Relaxed structures: LaYSbBi

In LaYSbBi, every Bi atom was replaced by P or As. Each began in the structure of LaYSbBi, and the atoms and the lattice relaxed within its symmetry.

LaYSbBi (R3m), relaxed in PBEsol (our DFT code):
{"group": "R3m", "cell": {"a": 4.489, "c": 21.911}, "sites": [["Bi", "3a", 0, 0, 0.7562], ["La", "3a", 0, 0, 0.0001], ["Sb", "3a", 0, 0, 0.2476], ["Y", "3a", 0, 0, 0.5037]]}

LaYSbBi (R3m), relaxed in MS0 (VASP):
{"group": "R3m", "cell": {"a": 4.531, "c": 22.1}, "sites": [["Bi", "3a", 0, 0, 0.244], ["La", "3a", 0, 0, 0.9998], ["Sb", "3a", 0, 0, 0.7521], ["Y", "3a", 0, 0, 0.4966]]}

LaYSbBi (R3m), relaxed in HSE06 (our DFT code):
{"group": "R3m", "cell": {"a": 4.542, "c": 22.169}, "sites": [["Bi", "3a", 0, 0, 0.2438], ["La", "3a", 0, 0, 0.9997], ["Sb", "3a", 0, 0, 0.7525], ["Y", "3a", 0, 0, 0.4966]]}

LaYSbBi (R3m), relaxed in optB88-vdW (CP2K):
{"group": "R3m", "cell": {"a": 4.564, "c": 22.311}, "sites": [["Bi", "3a", 0, 0, 0.2434], ["La", "3a", 0, 0, 0.9999], ["Sb", "3a", 0, 0, 0.7529], ["Y", "3a", 0, 0, 0.4963]]}

LaYSbP (R3m), relaxed in PBEsol (our DFT code):
{"group": "R3m", "cell": {"a": 4.239, "c": 21.154}, "sites": [["La", "3a", 0, 0, 0.9901], ["P", "3a", 0, 0, 0.2441], ["Sb", "3a", 0, 0, 0.7528], ["Y", "3a", 0, 0, 0.5055]]}

LaYSbP (R3m), relaxed in MS0 (VASP):
{"group": "R3m", "cell": {"a": 4.295, "c": 21.402}, "sites": [["La", "3a", 0, 0, 0.0093], ["P", "3a", 0, 0, 0.7557], ["Sb", "3a", 0, 0, 0.2476], ["Y", "3a", 0, 0, 0.4948]]}

LaYSbP (R3m), relaxed in HISS (our DFT code):
{"group": "R3m", "cell": {"a": 4.306, "c": 21.32}, "sites": [["La", "3a", 0, 0, 0.9907], ["P", "3a", 0, 0, 0.2443], ["Sb", "3a", 0, 0, 0.7529], ["Y", "3a", 0, 0, 0.5047]]}

LaYSbP (R3m), relaxed in HSE06 (our DFT code):
{"group": "R3m", "cell": {"a": 4.3, "c": 21.314}, "sites": [["La", "3a", 0, 0, 0.9905], ["P", "3a", 0, 0, 0.2443], ["Sb", "3a", 0, 0, 0.7528], ["Y", "3a", 0, 0, 0.5049]]}

LaYSbP (R3m), relaxed in optB88-vdW (CP2K):
{"group": "R3m", "cell": {"a": 4.306, "c": 21.446}, "sites": [["La", "3a", 0, 0, 0.9901], ["P", "3a", 0, 0, 0.2435], ["Sb", "3a", 0, 0, 0.7533], ["Y", "3a", 0, 0, 0.5056]]}

LaYSbAs (R3m), relaxed in r2SCAN (our DFT code):
{"group": "R3m", "cell": {"a": 4.374, "c": 21.556}, "sites": [["As", "3a", 0, 0, 0.7559], ["La", "3a", 0, 0, 0.0074], ["Sb", "3a", 0, 0, 0.2472], ["Y", "3a", 0, 0, 0.4971]]}

LaYSbAs (R3m), relaxed in PBEsol (our DFT code):
{"group": "R3m", "cell": {"a": 4.305, "c": 21.264}, "sites": [["As", "3a", 0, 0, 0.7559], ["La", "3a", 0, 0, 0.0076], ["Sb", "3a", 0, 0, 0.2473], ["Y", "3a", 0, 0, 0.4967]]}

LaYSbAs (R3m), relaxed in MS0 (VASP):
{"group": "R3m", "cell": {"a": 4.359, "c": 21.494}, "sites": [["As", "3a", 0, 0, 0.7556], ["La", "3a", 0, 0, 0.0073], ["Sb", "3a", 0, 0, 0.2477], ["Y", "3a", 0, 0, 0.4969]]}

LaYSbAs (R3m), relaxed in HISS (our DFT code):
{"group": "R3m", "cell": {"a": 4.367, "c": 21.487}, "sites": [["As", "3a", 0, 0, 0.2441], ["La", "3a", 0, 0, 0.9928], ["Sb", "3a", 0, 0, 0.7528], ["Y", "3a", 0, 0, 0.5028]]}

LaYSbAs (R3m), relaxed in HSE06 (our DFT code):
{"group": "R3m", "cell": {"a": 4.363, "c": 21.472}, "sites": [["As", "3a", 0, 0, 0.2441], ["La", "3a", 0, 0, 0.9927], ["Sb", "3a", 0, 0, 0.7528], ["Y", "3a", 0, 0, 0.5029]]}

LaYSbAs (R3m), relaxed in optB88-vdW (CP2K):
{"group": "R3m", "cell": {"a": 4.378, "c": 21.593}, "sites": [["As", "3a", 0, 0, 0.7563], ["La", "3a", 0, 0, 0.0076], ["Sb", "3a", 0, 0, 0.2468], ["Y", "3a", 0, 0, 0.4968]]}
